Relaxed structures: MgScTaO5

In MgScTaO5, one O atom in 30 (site 2 of 6) was replaced by N, F or S. All runs used one cell of 48 atoms, in which the atoms and the lattice relaxed.

MgScTaO5 (Amm2), relaxed in HSE06:
{"group": "Amm2", "cell": {"a": 10.244, "b": 3.871, "c": 10.159}, "sites": [["Mg", "2a", 0, 0, 0.8142], ["Mg", "2b", 0.5, 0, 0.1924], ["O", "2a", 0, 0, 0.2254], ["O", "2b", 0.5, 0, 0.774], ["O", "4c", 0.1319, 0, 0.9598], ["O", "4c", 0.1734, 0, 0.6813], ["O", "4c", 0.3007, 0, 0.3022], ["O", "4c", 0.3578, 0, 0.0564], ["Sc", "4c", 0.3203, 0, 0.8624], ["Ta", "4c", 0.1861, 0, 0.1349]]}

MgScTaO5 (Amm2), relaxed in PBEsol:
{"group": "Amm2", "cell": {"a": 10.226, "b": 3.873, "c": 10.141}, "sites": [["Mg", "2a", 0, 0, 0.8124], ["Mg", "2b", 0.5, 0, 0.1942], ["O", "2a", 0, 0, 0.2252], ["O", "2b", 0.5, 0, 0.7741], ["O", "4c", 0.1315, 0, 0.9593], ["O", "4c", 0.1738, 0, 0.6812], ["O", "4c", 0.3017, 0, 0.3029], ["O", "4c", 0.3588, 0, 0.056], ["Sc", "4c", 0.3201, 0, 0.8626], ["Ta", "4c", 0.1864, 0, 0.135]]}

MgScTaO5 (Amm2), relaxed in r2SCAN:
{"group": "Amm2", "cell": {"a": 10.243, "b": 3.877, "c": 10.159}, "sites": [["Mg", "2a", 0, 0, 0.8132], ["Mg", "2b", 0.5, 0, 0.1932], ["O", "2a", 0, 0, 0.2262], ["O", "2b", 0.5, 0, 0.7729], ["O", "4c", 0.1313, 0, 0.9596], ["O", "4c", 0.1732, 0, 0.6811], ["O", "4c", 0.3013, 0, 0.3027], ["O", "4c", 0.3584, 0, 0.0565], ["Sc", "4c", 0.3204, 0, 0.8625], ["Ta", "4c", 0.186, 0, 0.1349]]}

N substituting for O (site 2 of 6) in MgScTaO5 (Amm2), 1 in 30, spin-polarized, relaxed in HSE06:
48
Lattice="-0.0032 -5.828 -5.0915 0.0032 -5.828 5.0915 -10.234 0 -0.0065" pbc="T T T"
O -6.574 -5.828 -4.498
O -3.65 -5.828 -4.53
Ta -8.335 -5.828 -3.691
Ta -1.904 -5.828 -3.72
O -8.474 -7.784 -3.238
O -1.756 -7.742 -3.214
O -8.474 -3.872 -3.238
O -1.756 -3.914 -3.214
Mg -5.108 -5.828 -3.14
O -10.221 -5.828 -2.786
O -5.129 -7.761 -2.312
O -5.129 -3.895 -2.312
O -7.176 -5.828 -2.002
O -3.087 -5.828 -2.023
Mg -10.234 -7.782 -1.893
Mg -10.234 -3.874 -1.893
Sc -6.956 -7.774 -1.401
Sc -3.279 -7.768 -1.419
Sc -6.956 -3.882 -1.401
Sc -3.279 -3.888 -1.419
O -1.359 -7.897 -0.436
O -8.884 -7.764 -0.402
O -8.884 -3.892 -0.402
O -1.359 -3.759 -0.436
O -6.566 -7.775 0.577
O -3.669 -7.725 0.556
O -6.566 -3.881 0.577
O -3.669 -3.931 0.556
Ta -1.912 -7.815 1.34
Ta -1.912 -3.841 1.34
Ta -8.316 -7.762 1.373
Ta -8.316 -3.894 1.373
N -1.822 -5.828 1.732
O -8.426 -5.828 1.855
Mg -5.104 -7.762 1.973
Mg -5.104 -3.894 1.973
O -0.017 -7.718 2.281
O -0.017 -3.938 2.281
O -5.115 -5.828 2.798
O -3.121 -7.787 3.048
O -3.121 -3.869 3.048
O -7.154 -7.77 3.086
O -7.154 -3.886 3.086
Mg -10.188 -5.828 3.245
Sc -6.94 -5.828 3.708
Sc -3.249 -5.828 3.662
O -8.864 -5.828 4.704
O -1.333 -5.828 4.682

N substituting for O (site 2 of 6) in MgScTaO5 (Amm2), 1 in 30, spin-polarized, relaxed in PBEsol:
48
Lattice="-0.0003 -5.8202 -5.0859 0.0003 -5.8202 5.0859 -10.2234 0 -0.0006" pbc="T T T"
O -6.558 -5.82 -4.498
O -3.656 -5.82 -4.524
Ta -8.325 -5.82 -3.69
Ta -1.906 -5.82 -3.705
O -8.459 -7.773 -3.237
O -1.76 -7.738 -3.201
O -8.459 -3.867 -3.237
O -1.76 -3.903 -3.201
Mg -5.104 -5.82 -3.116
O -10.209 -5.82 -2.776
O -5.121 -7.755 -2.308
O -5.121 -3.885 -2.308
O -7.155 -5.82 -1.996
O -3.1 -5.82 -2.008
Mg -0.003 -7.766 -1.9
Mg -0.003 -3.874 -1.9
Sc -6.948 -7.763 -1.398
Sc -3.27 -7.759 -1.415
Sc -6.948 -3.878 -1.398
Sc -3.27 -3.882 -1.415
O -1.354 -7.872 -0.433
O -8.876 -7.754 -0.409
O -8.876 -3.886 -0.409
O -1.354 -3.769 -0.433
O -6.547 -7.765 0.57
O -3.679 -7.708 0.553
O -6.547 -3.876 0.57
O -3.679 -3.933 0.553
Ta -1.917 -7.781 1.348
Ta -1.917 -3.86 1.348
Ta -8.302 -7.752 1.371
Ta -8.302 -3.888 1.371
O -8.419 -5.82 1.85
N -1.795 -5.82 1.77
Mg -5.104 -7.749 1.99
Mg -5.104 -3.891 1.99
O -0.007 -7.72 2.274
O -0.007 -3.92 2.274
O -5.112 -5.82 2.803
O -7.139 -7.759 3.087
O -3.128 -7.77 3.056
O -7.139 -3.881 3.087
O -3.128 -3.87 3.056
Mg -10.199 -5.82 3.223
Sc -6.939 -5.82 3.707
Sc -3.242 -5.82 3.669
O -8.867 -5.82 4.691
O -1.327 -5.82 4.688

N substituting for O (site 2 of 6) in MgScTaO5 (Amm2), 1 in 30, spin-polarized, relaxed in r2SCAN:
48
Lattice="-0.0028 -5.8325 -5.0916 0.0028 -5.8325 5.0916 -10.2339 0 -0.0055" pbc="T T T"
O -6.568 -5.833 -4.498
O -3.657 -5.833 -4.527
Ta -8.337 -5.833 -3.693
Ta -1.904 -5.833 -3.718
O -8.475 -7.791 -3.241
O -1.756 -7.75 -3.212
O -8.475 -3.874 -3.241
O -1.756 -3.915 -3.212
Mg -5.109 -5.833 -3.13
O -10.221 -5.833 -2.774
O -5.127 -7.769 -2.325
O -5.127 -3.896 -2.325
O -7.168 -5.833 -1.998
O -3.094 -5.833 -2.015
Mg -0.001 -7.787 -1.896
Mg -0.001 -3.878 -1.896
Sc -6.954 -7.78 -1.402
Sc -3.279 -7.774 -1.419
Sc -6.954 -3.885 -1.402
Sc -3.279 -3.891 -1.419
O -1.353 -7.906 -0.436
O -8.889 -7.769 -0.406
O -8.889 -3.896 -0.406
O -1.353 -3.759 -0.436
O -6.559 -7.781 0.576
O -3.676 -7.723 0.558
O -6.559 -3.884 0.576
O -3.676 -3.942 0.558
Ta -1.912 -7.813 1.343
Ta -1.912 -3.852 1.343
Ta -8.316 -7.768 1.371
Ta -8.316 -3.897 1.371
N -1.809 -5.833 1.737
O -8.43 -5.833 1.853
Mg -5.106 -7.767 1.981
Mg -5.106 -3.898 1.981
O -0.014 -7.73 2.289
O -0.014 -3.936 2.289
O -5.116 -5.833 2.788
O -7.148 -7.776 3.09
O -3.127 -7.791 3.055
O -7.148 -3.889 3.09
O -3.127 -3.874 3.055
Mg -10.193 -5.833 3.234
Sc -6.939 -5.833 3.709
Sc -3.251 -5.833 3.666
O -8.872 -5.833 4.701
O -1.327 -5.833 4.684

F substituting for O (site 2 of 6) in MgScTaO5 (Amm2), 1 in 30, spin-polarized, relaxed in HSE06:
48
Lattice="-0.019 -5.8561 -5.0785 0.019 -5.8561 5.0785 -10.2494 0 -0.0382" pbc="T T T"
O -6.607 -5.856 -4.509
O -3.736 -5.856 -4.535
Ta -1.874 -5.856 -3.75
Ta -8.359 -5.856 -3.687
O -1.804 -7.807 -3.269
O -1.804 -3.905 -3.269
O -8.488 -7.824 -3.243
O -8.488 -3.888 -3.243
Mg -5.121 -5.856 -3.145
O -10.228 -5.856 -2.775
O -5.133 -7.829 -2.313
O -5.133 -3.883 -2.313
O -7.172 -5.856 -2.009
O -3.076 -5.856 -2.005
Mg -10.225 -7.801 -1.907
Mg -10.225 -3.911 -1.907
Sc -6.966 -7.815 -1.415
Sc -3.287 -7.801 -1.429
Sc -6.966 -3.897 -1.415
Sc -3.287 -3.912 -1.429
O -1.354 -7.867 -0.447
O -8.893 -7.806 -0.414
O -8.893 -3.906 -0.414
O -1.354 -3.845 -0.447
O -3.664 -7.814 0.532
O -3.664 -3.898 0.532
O -6.579 -7.802 0.561
O -6.579 -3.911 0.561
Ta -1.896 -7.947 1.342
Ta -1.896 -3.765 1.342
Ta -8.328 -7.801 1.364
Ta -8.328 -3.911 1.364
F -1.781 -5.856 1.683
O -8.445 -5.856 1.842
Mg -5.101 -7.794 1.922
Mg -5.101 -3.918 1.922
O -0.028 -7.752 2.275
O -0.028 -3.96 2.275
O -5.144 -5.856 2.749
O -3.046 -7.771 3.018
O -3.046 -3.941 3.018
O -7.178 -7.807 3.074
O -7.178 -3.906 3.074
Mg -10.183 -5.856 3.206
Sc -6.959 -5.856 3.678
Sc -3.339 -5.856 3.735
O -1.387 -5.856 4.573
O -8.885 -5.856 4.689

F substituting for O (site 2 of 6) in MgScTaO5 (Amm2), 1 in 30, spin-polarized, relaxed in PBEsol:
48
Lattice="-0.0202 -5.8572 -5.0638 0.0202 -5.8572 5.0638 -10.2359 0 -0.0406" pbc="T T T"
O -6.578 -5.857 -4.518
O -3.717 -5.857 -4.495
Ta -8.343 -5.857 -3.686
Ta -1.896 -5.857 -3.713
O -1.827 -7.788 -3.271
O -1.827 -3.926 -3.271
O -8.459 -7.823 -3.237
O -8.459 -3.891 -3.237
Mg -5.143 -5.857 -3.11
O -0.013 -5.857 -2.773
O -5.119 -7.828 -2.313
O -5.119 -3.886 -2.313
O -7.144 -5.857 -2.004
O -3.07 -5.857 -1.985
Mg -10.21 -7.814 -1.926
Mg -10.21 -3.901 -1.926
Sc -6.964 -7.817 -1.417
Sc -3.293 -7.81 -1.412
Sc -6.964 -3.897 -1.417
Sc -3.293 -3.905 -1.412
O -1.351 -7.86 -0.452
O -1.351 -3.854 -0.452
O -8.887 -7.812 -0.43
O -8.887 -3.903 -0.43
O -6.56 -7.797 0.539
O -3.674 -7.809 0.536
O -6.56 -3.918 0.539
O -3.674 -3.905 0.536
Ta -1.893 -7.94 1.341
Ta -1.893 -3.774 1.341
Ta -8.315 -7.804 1.356
Ta -8.315 -3.91 1.356
F -1.793 -5.857 1.699
O -8.435 -5.857 1.835
Mg -5.113 -7.797 1.931
Mg -5.113 -3.918 1.931
O -0.033 -7.769 2.266
O -0.033 -3.945 2.266
O -5.117 -5.857 2.749
O -3.027 -7.771 3.037
O -3.027 -3.944 3.037
O -7.139 -7.806 3.06
O -7.139 -3.908 3.06
Mg -10.166 -5.857 3.173
Sc -6.952 -5.857 3.663
Sc -3.329 -5.857 3.723
O -1.364 -5.857 4.596
O -8.869 -5.857 4.655

F substituting for O (site 2 of 6) in MgScTaO5 (Amm2), 1 in 30, spin-polarized, relaxed in r2SCAN:
48
Lattice="-0.0191 -5.862 -5.0745 0.0191 -5.862 5.0745 -10.2517 0 -0.0384" pbc="T T T"
O -6.595 -5.862 -4.512
O -3.724 -5.862 -4.517
Ta -8.36 -5.862 -3.69
Ta -1.888 -5.862 -3.734
O -1.81 -7.799 -3.278
O -1.81 -3.925 -3.278
O -8.484 -7.83 -3.242
O -8.484 -3.894 -3.242
Mg -5.135 -5.862 -3.13
O -10.248 -5.862 -2.793
O -5.133 -7.834 -2.327
O -5.133 -3.89 -2.327
O -7.167 -5.862 -2.005
O -3.083 -5.862 -2
Mg -10.228 -7.815 -1.917
Mg -10.228 -3.908 -1.917
Sc -6.968 -7.823 -1.417
Sc -3.297 -7.812 -1.418
Sc -6.968 -3.901 -1.417
Sc -3.297 -3.912 -1.418
O -1.353 -7.861 -0.452
O -1.353 -3.863 -0.452
O -8.903 -7.817 -0.421
O -8.903 -3.907 -0.421
O -3.677 -7.819 0.536
O -3.677 -3.905 0.536
O -6.575 -7.805 0.555
O -6.575 -3.919 0.555
Ta -1.892 -7.95 1.341
Ta -1.892 -3.774 1.341
Ta -8.331 -7.81 1.36
Ta -8.331 -3.914 1.36
F -1.791 -5.862 1.716
O -8.454 -5.862 1.839
Mg -5.11 -7.804 1.927
Mg -5.11 -3.92 1.927
O -0.028 -7.771 2.284
O -0.028 -3.953 2.284
O -5.132 -5.862 2.742
O -3.04 -7.782 3.033
O -3.04 -3.942 3.033
O -7.165 -7.813 3.071
O -7.165 -3.911 3.071
Mg -10.183 -5.862 3.19
Sc -6.957 -5.862 3.673
Sc -3.331 -5.862 3.722
O -1.368 -5.862 4.593
O -8.887 -5.862 4.675

S substituting for O (site 2 of 6) in MgScTaO5 (Amm2), 1 in 30, relaxed in HSE06:
48
Lattice="-0.0191 -5.97 -5.078 0.0412 -5.9777 5.0869 -10.2178 0.019 -0.061" pbc="T T T"
O -3.676 -5.885 -4.551
O -6.535 -5.91 -4.545
Ta -8.258 -5.97 -3.687
Ta -1.959 -5.943 -3.714
O -8.369 -3.983 -3.275
O -8.319 -7.913 -3.24
O -1.876 -7.818 -3.179
O -1.798 -4.058 -3.194
Mg -5.128 -5.922 -3.121
O -10.209 -5.95 -2.827
O -5.128 -7.953 -2.344
O -5.135 -3.94 -2.327
O -7.087 -5.946 -2.001
O -3.156 -5.938 -1.988
Mg -10.174 -7.873 -1.922
Mg -10.182 -4.009 -1.926
Sc -3.321 -7.952 -1.458
Sc -6.957 -7.95 -1.442
Sc -6.965 -3.952 -1.407
Sc -3.323 -3.938 -1.439
O -1.375 -8.218 -0.487
O -1.384 -3.667 -0.497
O -8.866 -7.91 -0.408
O -8.871 -4.042 -0.417
O -3.687 -8.12 0.516
O -6.542 -7.951 0.54
O -3.684 -3.809 0.515
O -6.578 -3.933 0.558
Ta -1.951 -8.21 1.27
Ta -1.92 -3.681 1.275
Ta -8.287 -7.979 1.37
Ta -8.349 -3.989 1.389
S -1.421 -5.953 1.522
O -8.462 -5.969 1.876
Mg -5.118 -3.955 1.924
Mg -5.112 -7.955 1.955
O 0.015 -3.67 2.144
O -10.148 -8.128 2.264
O -5.073 -5.951 2.736
O -3.088 -7.947 2.984
O -3.083 -3.954 2.984
O -7.11 -7.939 3.064
O -7.151 -3.982 3.068
Mg -10.096 -6.332 3.305
Sc -3.227 -5.94 3.597
Sc -6.911 -5.951 3.652
O -8.79 -6.049 4.702
O -1.305 -6.046 4.69
